Magnetic moments of ErFeGe (Pmc21)

The starting structure is that of HfWSi (Pnma), with Hf replaced by Er, W replaced by Fe, and Si replaced by Ge.

VASP relaxed the atoms and the lattice in PBE, with PBE PAW potentials (Fe_pv, Ge_d, Er_3), a 520 eV cutoff, Gaussian smearing of 0.1 eV and 7×4×2 k-points along the computed cell's own vectors. The spins are collinear and spin–orbit coupling is left out, so no moment has an orbital part. An atom's moment is the part within a sphere round it, so the atoms' moments needn't add up to the cell's. In a test, such moments on V to Ni lay typically 0.2 to 0.4 μB from measured ordered moments. In a test, a search of spin orders like the one below ended with antiparallel spins for three in four known antiferromagnets, and with parallel ones for seven in eight ferromagnets.

Computing times, on virtual CPUs of a shared server
Method | k-points | Work | Runs | Total CPU time
PBE (VASP) | 7×4×2 | 1 cell of 24 atoms, relaxed | 13 | 13 h
A total includes any relaxation, mostly from another method's geometry, and further runs for band edges, spin states, other properties or references, whose cells and meshes can differ.

A machine-learned potential finds that the relaxed structure, once disturbed, distorts and gains about 12 meV per atom or more. The relaxed crystal lies within 0.1 Å of the higher symmetry Pnma. In a test of crystals so near a higher symmetry, about one in twenty had stopped over 1 meV per atom short of its minimum. The 4f electrons of Er are frozen in the core, as in Er³⁺, so no computed moment includes theirs. By Hund's rules the free ion has 9 μB, from spin and orbit together, and a crystal's field can lower that. The PBE formation energy is against the pure elements, each relaxed by the same method, and has no fitted corrections. In a test on known compounds, such values lay typically 0.05 eV per atom from measured enthalpies, and over 0.18 in one case of ten. It doesn't show whether the crystal is stable against other compounds.

The crystal is orthorhombic (Pmc21). Its 24-atom cell in POSCAR format:
ErFeGe
1.0
0 -3.8859 0
-6.9622 0 0
0 0 -16.0384
Fe Ge Er
8 8 8
Direct
0.75 0.8772 0.9733
0.75 0.3772 0.7767
0.25 0.1237 0.5277
0.25 0.6237 0.7223
0.75 0.8772 0.4733
0.75 0.3772 0.2767
0.25 0.1237 0.0277
0.25 0.6237 0.2223
0.75 0.7312 0.8096
0.75 0.2312 0.9404
0.25 0.2681 0.6895
0.25 0.7681 0.5605
0.75 0.7312 0.3096
0.75 0.2312 0.4404
0.25 0.2681 0.1895
0.25 0.7681 0.0605
0.75 0.9674 0.6602
0.75 0.4674 0.5898
0.25 0.0323 0.8407
0.25 0.5323 0.9093
0.75 0.9674 0.1602
0.75 0.4674 0.0898
0.25 0.0323 0.3407
0.25 0.5323 0.4093

Spin moments in μB, without the 4f electrons of Er, in the same order of atoms:
PBE: 2.22 2.22 −2.26 2.26 −2.22 −2.22 2.26 −2.26 −0.04 −0.04 −0.02 0.02 0.04 0.04 0.02 −0.02 −0.04 0.04 −0.16 −0.16 0.04 −0.04 0.16 0.16

Net spin moment of the 24-atom cell, without the 4f electrons of Er: PBE gives 0.00 μB
Formation energy: PBE gives −0.511 eV/atom
Volume: PBE gives 18.08 Å³ per atom

In PBE the state given has antiparallel spins that cancel, and no gap or one of under 0.1 eV. Its spins started with sizes of 3 μB on Fe. The cell was doubled to hold this order. The crystal was first relaxed from a start with parallel spins, and two other patterns of signs were then tried at that geometry. The lower lay 8 meV per atom of Fe below the first state, so it was relaxed in its turn and is the one given. The first had parallel spins, with a net moment of 15.19 μB for this cell. So small a difference leaves the true order open. The relaxation kept the symmetry of the atoms and their starting spins. Any distortions of under 0.02 Å were then averaged out. The crystal started in the space group Pnma and ended in Pmc21. That change may belong to this one state at 0 K, and need not be seen in a sample.